Relaxed structures: AuGa2Se4

One point defect at a time was put into AuGa2Se4: Ga vacancy; Se vacancy. The perfect cell has 28 atoms. Its lattice was held, and the atoms relaxed.

A neutral Ga vacancy in AuGa2Se4 (P-42m), 28-atom cell, relaxed in r2SCAN:
{"group": "I222", "cell": {"a": 10.672, "b": 10.672, "c": 12.314}, "sites": [["Au", "8k", 0.2209, 0.4665, 0.7282], ["Ga", "2b", 0, 0.5, 0.5], ["Ga", "2c", 0, 0, 0.5], ["Ga", "2d", 0, 0.5, 0], ["Ga", "8k", 0.2363, 0.2486, 0.4888], ["Se", "8k", 0.0949, 0.3573, 0.368], ["Se", "8k", 0.1069, 0.3553, 0.8776], ["Se", "8k", 0.125, 0.1289, 0.6218], ["Se", "8k", 0.1371, 0.0805, 0.0723]]}

A neutral Ga vacancy in AuGa2Se4 (P-42m), 28-atom cell, relaxed in PBEsol:
{"group": "I222", "cell": {"a": 10.558, "b": 10.558, "c": 12.178}, "sites": [["Au", "8k", 0.2294, 0.0178, 0.7642], ["Ga", "2a", 0, 0, 0], ["Ga", "2c", 0, 0, 0.5], ["Ga", "2d", 0, 0.5, 0], ["Ga", "8k", 0.2379, 0.2505, 0.0091], ["Se", "8k", 0.0933, 0.1458, 0.1334], ["Se", "8k", 0.1076, 0.1446, 0.625], ["Se", "8k", 0.1225, 0.3695, 0.8732], ["Se", "8k", 0.1344, 0.4212, 0.425]]}

A neutral Se vacancy in AuGa2Se4 (P-42m), 28-atom cell, relaxed in r2SCAN:
27
Lattice="5.3362 5.3362 -6.157 5.3362 -5.3362 6.157 5.3362 -5.3362 -6.157" pbc="T T T"
Se 9.441 -1.231 -10.533
Ga 10.83 -2.67 -9.173
Ga 8.002 0.158 -9.173
Se 9.187 -3.851 -7.793
Se 6.822 -1.485 -7.793
Se 12.172 -1.568 -7.468
Se 9.105 1.499 -7.468
Au 10.602 -0.07 -5.945
Se 12.049 -4.023 -4.674
Se 9.03 -1.642 -4.725
Se 6.649 1.377 -4.674
Se 9.156 -6.705 -4.471
Se 3.967 -1.516 -4.471
Ga 10.669 -2.669 -3.285
Ga 8.003 -0.004 -3.285
Ga 8.657 -5.773 -2.335
Ga 4.9 -2.016 -2.335
Se 9.249 -3.646 -1.528
Se 7.026 -1.423 -1.528
Au 10.362 -0.31 -0.28
Au 10.444 -5.5 -0.233
Au 5.173 -0.228 -0.233
Se 6.909 -3.763 1.276
Ga 7.994 -5.177 2.858
Ga 5.496 -2.679 2.858
Se 6.738 -6.652 4.34
Se 4.02 -3.934 4.34

A neutral Se vacancy in AuGa2Se4 (P-42m), 28-atom cell, relaxed in PBEsol:
27
Lattice="5.2789 5.2789 -6.0892 5.2789 -5.2789 6.0892 5.2789 -5.2789 -6.0892" pbc="T T T"
Se 9.303 -1.255 -10.432
Ga 10.721 -2.647 -9.058
Ga 7.911 0.163 -9.058
Se 9.062 -3.802 -7.683
Se 6.756 -1.496 -7.683
Se 12.068 -1.616 -7.317
Se 8.942 1.511 -7.317
Au 10.5 -0.058 -5.926
Se 11.944 -3.968 -4.681
Se 8.921 -1.637 -4.747
Se 6.589 1.386 -4.681
Se 9.021 -6.634 -4.433
Se 3.923 -1.537 -4.433
Ga 10.541 -2.643 -3.274
Ga 7.915 -0.017 -3.274
Ga 8.653 -5.762 -2.225
Ga 4.796 -1.905 -2.225
Se 9.136 -3.563 -1.485
Se 6.994 -1.422 -1.485
Au 10.218 -0.339 -0.3
Au 10.357 -5.42 -0.191
Au 5.138 -0.201 -0.191
Se 6.863 -3.695 1.171
Ga 7.901 -5.114 2.788
Ga 5.444 -2.657 2.788
Se 6.677 -6.591 4.293
Se 3.967 -3.881 4.293
